Relaxed structures: Al5InN6

In Al5InN6, every N atom was replaced by P, As or Sb. Each began in the structure of Al5InN6, and the atoms and the lattice relaxed within its symmetry.

Al5InN6 (P31m), relaxed in RPBE (VASP):
{"group": "P31m", "cell": {"a": 5.573, "c": 5.176}, "sites": [["Al", "2b", "1/3", "2/3", 0.5031], ["Al", "3c", 0, 0.6572, 0.0012], ["In", "1a", 0, 0, 0.5068], ["N", "1a", 0, 0, 0.0787], ["N", "2b", "1/3", "2/3", 0.1291], ["N", "3c", 0, 0.6299, 0.6321]]}

Al5InP6 (P31m), relaxed in PBEsol (our DFT code):
{"group": "P31m", "cell": {"a": 6.763, "c": 6.415}, "sites": [["Al", "2b", "1/3", "2/3", 0.4997], ["Al", "3c", 0, 0.6618, 0.0004], ["In", "1a", 0, 0, 0.4983], ["P", "1a", 0, 0, 0.1022], ["P", "2b", "1/3", "2/3", 0.1286], ["P", "3c", 0, 0.648, 0.6306]]}

Al5InP6 (P31m), relaxed in RPBE (VASP):
{"group": "P31m", "cell": {"a": 6.861, "c": 6.502}, "sites": [["Al", "2b", "1/3", "2/3", 0.4999], ["Al", "3c", 0, 0.6614, 0.9998], ["In", "1a", 0, 0, 0.5012], ["P", "1a", 0, 0, 0.8996], ["P", "2b", "1/3", "2/3", 0.8713], ["P", "3c", 0, 0.6462, 0.3692]]}

Al5InP6 (P31m), relaxed in r2SCAN (our DFT code):
{"group": "P31m", "cell": {"a": 6.777, "c": 6.432}, "sites": [["Al", "2b", "1/3", "2/3", 0.5002], ["Al", "3c", 0, 0.6616, 0.9999], ["In", "1a", 0, 0, 0.5016], ["P", "1a", 0, 0, 0.8983], ["P", "2b", "1/3", "2/3", 0.8712], ["P", "3c", 0, 0.6472, 0.3692]]}

Al5InAs6 (P31m), relaxed in PBEsol (our DFT code):
{"group": "P31m", "cell": {"a": 7.011, "c": 6.656}, "sites": [["Al", "2b", "1/3", "2/3", 0.4994], ["Al", "3c", 0, 0.662, 0.0003], ["As", "1a", 0, 0, 0.1032], ["As", "2b", "1/3", "2/3", 0.1285], ["As", "3c", 0, 0.6485, 0.6306], ["In", "1a", 0, 0, 0.4984]]}

Al5InAs6 (P31m), relaxed in RPBE (VASP):
{"group": "P31m", "cell": {"a": 7.146, "c": 6.779}, "sites": [["Al", "2b", "1/3", "2/3", 0.5001], ["Al", "3c", 0, 0.6616, 0.9999], ["As", "1a", 0, 0, 0.8984], ["As", "2b", "1/3", "2/3", 0.8712], ["As", "3c", 0, 0.647, 0.3693], ["In", "1a", 0, 0, 0.5014]]}

Al5InSb6 (P31m), relaxed in PBEsol (our DFT code):
{"group": "P31m", "cell": {"a": 7.586, "c": 7.214}, "sites": [["Al", "2b", "1/3", "2/3", 0.5009], ["Al", "3c", 0, 0.6627, 0.9999], ["In", "1a", 0, 0, 0.5019], ["Sb", "1a", 0, 0, 0.8924], ["Sb", "2b", "1/3", "2/3", 0.8719], ["Sb", "3c", 0, 0.6521, 0.3702]]}

Al5InSb6 (P31m), relaxed in RPBE (VASP):
{"group": "P31m", "cell": {"a": 7.754, "c": 7.367}, "sites": [["Al", "2b", "1/3", "2/3", 0.4997], ["Al", "3c", 0, 0.6624, 0], ["In", "1a", 0, 0, 0.4984], ["Sb", "1a", 0, 0, 0.106], ["Sb", "2b", "1/3", "2/3", 0.1283], ["Sb", "3c", 0, 0.6507, 0.6299]]}
